Relaxed structures: Mo2RhNi

Films of Mo2RhNi with (100) faces were cut to different thicknesses. Each has the bulk's composition, and bare surfaces. Indices refer to the conventional cell of the ordered crystal (I4/mmm). On the tetragonal axes of the simpler crystal in which Ni and Rh aren't told apart, (100) is of the type {110}. The in-plane lattice was held at the bulk's, and all atoms relaxed.

Mo2RhNi (I4/mmm), relaxed in PBEsol (GPAW):
{"group": "I4/mmm", "cell": {"a": 3.736, "c": 7.778}, "sites": [["Mo", "4d", 0, 0.5, 0.25], ["Ni", "2a", 0, 0, 0], ["Rh", "2b", 0, 0, 0.5]]}

Mo2RhNi (I4/mmm), relaxed in LDA (SIESTA):
{"group": "I4/mmm", "cell": {"a": 3.716, "c": 7.718}, "sites": [["Mo", "4d", 0, 0.5, 0.25], ["Ni", "2a", 0, 0, 0], ["Rh", "2b", 0, 0, 0.5]]}

The (100) surface of Mo2RhNi (I4/mmm), 3.7 Å film, relaxed in r2SCAN (VASP):
8
Lattice="3.7504 0 0 0 7.8414 0 0 0 14.8672" pbc="T T F"
Rh 1.875 0 6.47
Mo 0 2.05 6.636
Mo 0 5.791 6.636
Ni 1.875 3.921 6.774
Ni 0 0 8.094
Mo 1.875 1.87 8.231
Mo 1.875 5.971 8.231
Rh 0 3.921 8.397

The (100) surface of Mo2RhNi (I4/mmm), 3.7 Å film, relaxed in PBEsol (GPAW):
8
Lattice="3.7357 0 0 0 7.7774 0 0 0 14.8672" pbc="T T F"
Rh 1.868 0 6.471
Mo 0 2.03 6.633
Mo 0 5.747 6.633
Ni 1.868 3.889 6.775
Ni 0 0 8.093
Mo 1.868 1.859 8.235
Mo 1.868 5.919 8.235
Rh 0 3.889 8.396

The (100) surface of Mo2RhNi (I4/mmm), 3.7 Å film, relaxed in LDA (SIESTA):
8
Lattice="3.7157 0 0 0 7.7183 0 0 0 14.8672" pbc="T T F"
Rh 1.858 0 6.467
Mo 0 2.028 6.63
Mo 0 5.69 6.63
Ni 1.858 3.859 6.8
Ni 0 0 8.067
Mo 1.858 1.831 8.237
Mo 1.858 5.887 8.237
Rh 0 3.859 8.4

The (100) surface of Mo2RhNi (I4/mmm), 5.6 Å film, relaxed in r2SCAN (VASP):
12
Lattice="3.7504 0 0 0 7.8414 0 0 0 16.7344" pbc="T T F"
Rh 1.875 0 6.553
Mo 0 1.967 6.564
Ni 1.875 3.921 6.636
Mo 0 5.875 6.564
Ni 0 0 8.367
Mo 1.875 1.935 8.367
Rh 0 3.921 8.367
Mo 1.875 5.906 8.367
Ni 1.875 3.921 10.098
Rh 1.875 0 10.181
Mo 0 1.967 10.171
Mo 0 5.875 10.171

The (100) surface of Mo2RhNi (I4/mmm), 5.6 Å film, relaxed in PBEsol (GPAW):
12
Lattice="3.7357 0 0 0 7.7774 0 0 0 16.7344" pbc="T T F"
Rh 1.868 0 6.558
Mo 0 1.953 6.563
Ni 1.868 3.889 6.644
Mo 0 5.825 6.563
Ni 0 0 8.367
Mo 1.868 1.921 8.367
Rh 0 3.889 8.367
Mo 1.868 5.857 8.367
Ni 1.868 3.889 10.09
Rh 1.868 0 10.177
Mo 0 1.953 10.171
Mo 0 5.825 10.171

The (100) surface of Mo2RhNi (I4/mmm), 5.6 Å film, relaxed in LDA (SIESTA):
12
Lattice="3.7157 0 0 0 7.7183 0 0 0 16.7344" pbc="T T F"
Rh 1.858 0 6.57
Mo 0 1.939 6.56
Mo 0 5.779 6.56
Ni 1.858 3.859 6.67
Ni 0 0 8.367
Mo 1.858 1.904 8.367
Rh 0 3.859 8.367
Mo 1.858 5.814 8.367
Ni 1.858 3.859 10.064
Rh 1.858 0 10.164
Mo 0 1.939 10.175
Mo 0 5.779 10.175

The (100) surface of Mo2RhNi (I4/mmm), 7.5 Å film, relaxed in r2SCAN (VASP):
16
Lattice="3.7504 0 0 0 7.8414 0 0 0 18.6016" pbc="T T F"
Rh 1.875 0 6.543
Mo 0 1.975 6.56
Mo 0 5.866 6.56
Ni 1.875 3.921 6.671
Ni 0 0 8.335
Mo 1.875 1.933 8.266
Mo 1.875 5.909 8.266
Rh 0 3.921 8.385
Rh 1.875 0 10.216
Mo 0 1.988 10.335
Ni 1.875 3.921 10.267
Mo 0 5.854 10.335
Ni 0 0 11.93
Mo 1.875 1.945 12.041
Mo 1.875 5.896 12.041
Rh 0 3.921 12.059

The (100) surface of Mo2RhNi (I4/mmm), 7.5 Å film, relaxed in PBEsol (GPAW):
16
Lattice="3.7357 0 0 0 7.7774 0 0 0 18.6016" pbc="T T F"
Rh 1.868 0 6.549
Mo 0 1.961 6.565
Mo 0 5.816 6.565
Ni 1.868 3.889 6.683
Ni 0 0 8.335
Mo 1.868 1.92 8.277
Mo 1.868 5.858 8.277
Rh 0 3.889 8.394
Rh 1.868 0 10.208
Mo 0 1.969 10.325
Ni 1.868 3.889 10.266
Mo 0 5.808 10.325
Ni 0 0 11.919
Mo 1.868 1.928 12.037
Mo 1.868 5.85 12.037
Rh 0 3.889 12.052

The (100) surface of Mo2RhNi (I4/mmm), 7.5 Å film, relaxed in LDA (SIESTA):
16
Lattice="3.7157 0 0 0 7.7183 0 0 0 18.6016" pbc="T T F"
Rh 1.858 0 6.563
Mo 0 1.953 6.569
Mo 0 5.765 6.569
Ni 1.858 3.859 6.713
Ni 0 0 8.337
Mo 1.858 1.905 8.285
Mo 1.858 5.813 8.285
Rh 0 3.859 8.413
Rh 1.858 0 10.189
Mo 0 1.954 10.317
Ni 1.858 3.859 10.264
Mo 0 5.765 10.317
Ni 0 0 11.889
Mo 1.858 1.906 12.032
Rh 0 3.859 12.039
Mo 1.858 5.813 12.032
